Relaxed structures: La2Ni2Sn

Films of La2Ni2Sn with (100) faces were cut to different thicknesses. Each has the bulk's composition, and bare surfaces. Indices refer to the conventional cell of the ordered crystal (P4/mbm). The in-plane lattice was held at the bulk's, and all atoms relaxed.

La2Ni2Sn (P4/mbm), relaxed in r2SCAN+rVV10:
{"group": "P4/mbm", "cell": {"a": 7.53, "c": 3.894}, "sites": [["La", "4g", 0.1793, 0.6793, 0], ["Ni", "4h", 0.1185, 0.3815, 0.5], ["Sn", "2b", 0, 0, 0.5]]}

The (100) surface of La2Ni2Sn (P4/mbm), 3.7 Å film, relaxed in r2SCAN:
5
Lattice="7.5811 0 0 0 3.9069 0 0 0 15.6605" pbc="T T F"
La 5.141 0 6.44
Ni 2.624 1.953 7.569
Sn 0 1.953 7.83
Ni 4.957 1.953 8.092
La 2.44 0 9.221

The (100) surface of La2Ni2Sn (P4/mbm), 3.7 Å film, relaxed in PBEsol:
5
Lattice="7.457 0 0 0 3.8656 0 0 0 15.6605" pbc="T T F"
La 4.989 0 6.445
Ni 2.576 1.933 7.523
Sn 0 1.933 7.83
Ni 4.881 1.933 8.138
La 2.468 0 9.215

The (100) surface of La2Ni2Sn (P4/mbm), 3.7 Å film, relaxed in r2SCAN+rVV10:
5
Lattice="7.5349 0 0 0 3.8905 0 0 0 15.6605" pbc="T T F"
La 5.085 0 6.432
Ni 2.603 1.945 7.562
Sn 0 1.945 7.83
Ni 4.932 1.945 8.098
La 2.45 0 9.229

The (100) surface of La2Ni2Sn (P4/mbm), 7.5 Å film, relaxed in r2SCAN:
10
Lattice="7.5811 0 0 0 3.9069 0 0 0 19.3892" pbc="T T F"
La 5.085 0 6.427
Ni 2.718 1.953 7.267
Sn 0.019 1.953 7.669
Ni 4.891 1.953 8.244
La 2.449 0 9.144
La 6.239 0 10.245
Ni 1.101 1.953 11.145
Sn 3.809 1.953 11.72
Ni 6.509 1.953 12.122
La 1.294 0 12.962

The (100) surface of La2Ni2Sn (P4/mbm), 7.5 Å film, relaxed in PBEsol:
10
Lattice="7.457 0 0 0 3.8656 0 0 0 19.3892" pbc="T T F"
La 4.982 0 6.578
Ni 2.728 1.933 7.232
Sn 0.016 1.933 7.803
Ni 4.789 1.933 8.496
La 2.4 0 9.122
La 6.128 0 10.267
Ni 1.061 1.933 10.893
Sn 3.744 1.933 11.586
Ni 6.456 1.933 12.157
La 1.253 0 12.811

The (100) surface of La2Ni2Sn (P4/mbm), 7.5 Å film, relaxed in r2SCAN+rVV10:
10
Lattice="7.5349 0 0 0 3.8905 0 0 0 19.3892" pbc="T T F"
La 5.041 0 6.451
Ni 2.711 1.945 7.258
Sn 0.02 1.945 7.699
Ni 4.862 1.945 8.295
La 2.436 0 9.146
La 6.204 0 10.244
Ni 1.095 1.945 11.094
Sn 3.787 1.945 11.69
Ni 6.478 1.945 12.131
La 1.274 0 12.938

The (100) surface of La2Ni2Sn (P4/mbm), 11.2 Å film, relaxed in r2SCAN:
15
Lattice="7.5811 0 0 0 3.9069 0 0 0 23.1178" pbc="T T F"
La 5.158 0 6.407
Ni 2.757 1.953 7.175
Sn 0.051 1.953 7.823
Ni 4.909 1.953 8.194
La 2.482 0 9.071
La 6.235 0 10.242
Ni 0.843 1.953 10.581
Sn 3.791 1.953 11.559
Ni 6.738 1.953 12.537
La 1.347 0 12.876
La 5.099 0 14.047
Ni 2.672 1.953 14.924
Sn 7.53 1.953 15.294
Ni 4.824 1.953 15.943
La 2.423 0 16.711

The (100) surface of La2Ni2Sn (P4/mbm), 11.2 Å film, relaxed in PBEsol:
15
Lattice="7.457 0 0 0 3.8656 0 0 0 23.1178" pbc="T T F"
La 4.99 0 6.542
Ni 2.713 1.933 7.22
Sn 0.022 1.933 7.864
Ni 4.798 1.933 8.416
La 2.412 0 9.128
La 6.128 0 10.271
Ni 0.875 1.933 10.602
Sn 3.729 1.933 11.559
Ni 6.582 1.933 12.516
La 1.329 0 12.847
La 5.045 0 13.99
Ni 2.659 1.933 14.702
Sn 7.435 1.933 15.254
Ni 4.744 1.933 15.897
La 2.467 0 16.576

The (100) surface of La2Ni2Sn (P4/mbm), 11.2 Å film, relaxed in r2SCAN+rVV10:
15
Lattice="7.5349 0 0 0 3.8905 0 0 0 23.1178" pbc="T T F"
La 5.103 0 6.438
Ni 2.736 1.945 7.187
Sn 0.042 1.945 7.838
Ni 4.871 1.945 8.254
La 2.463 0 9.091
La 6.193 0 10.251
Ni 0.857 1.945 10.59
Sn 3.767 1.945 11.559
Ni 6.678 1.945 12.528
La 1.342 0 12.867
La 5.071 0 14.027
Ni 2.664 1.945 14.864
Sn 7.493 1.945 15.28
Ni 4.799 1.945 15.93
La 2.432 0 16.68
